Relaxed structures: Rb3TiF7

Biaxial strain was applied to Rb3TiF7 in the (001) plane. Positive strain is tensile. The atoms and the rest of the lattice relaxed, so that the only stress is the imposed one.

Rb3TiF7 (P4/mbm), -0.5% biaxial strain in the (001) plane, relaxed in PBE (VASP):
{"group": "P4/mbm", "cell": {"a": 8.256, "c": 6.068}, "sites": [["F", "2b", 0, 0, 0.5], ["F", "4g", 0.1618, 0.6618, 0], ["F", "8k", 0.1124, 0.3876, 0.2243], ["Rb", "2a", 0, 0, 0], ["Rb", "4h", 0.1927, 0.6927, 0.5], ["Ti", "2d", 0, 0.5, 0]]}

Rb3TiF7 (P4/mbm), +0.5% biaxial strain in the (001) plane, relaxed in PBE (VASP):
{"group": "P4/mbm", "cell": {"a": 8.339, "c": 6.019}, "sites": [["F", "2b", 0, 0, 0.5], ["F", "4g", 0.1605, 0.6605, 0], ["F", "8k", 0.1115, 0.3885, 0.2257], ["Rb", "2a", 0, 0, 0], ["Rb", "4h", 0.1936, 0.6936, 0.5], ["Ti", "2d", 0, 0.5, 0]]}

Rb3TiF7 (P4/mbm), +1% biaxial strain in the (001) plane, relaxed in PBE (VASP):
{"group": "P4/mbm", "cell": {"a": 8.38, "c": 5.995}, "sites": [["F", "2b", 0, 0, 0.5], ["F", "4g", 0.1598, 0.6598, 0], ["F", "8k", 0.1111, 0.3889, 0.2263], ["Rb", "2a", 0, 0, 0], ["Rb", "4h", 0.1941, 0.6941, 0.5], ["Ti", "2d", 0, 0.5, 0]]}

Rb3TiF7 (P4/mbm), +1% biaxial strain in the (001) plane, other dimensions held, relaxed in PBE (VASP):
{"group": "P4/mbm", "cell": {"a": 8.38, "c": 6.044}, "sites": [["F", "2b", 0, 0, 0.5], ["F", "4g", 0.1598, 0.6598, 0], ["F", "8k", 0.111, 0.389, 0.2249], ["Rb", "2a", 0, 0, 0], ["Rb", "4h", 0.1942, 0.6942, 0.5], ["Ti", "2d", 0, 0.5, 0]]}
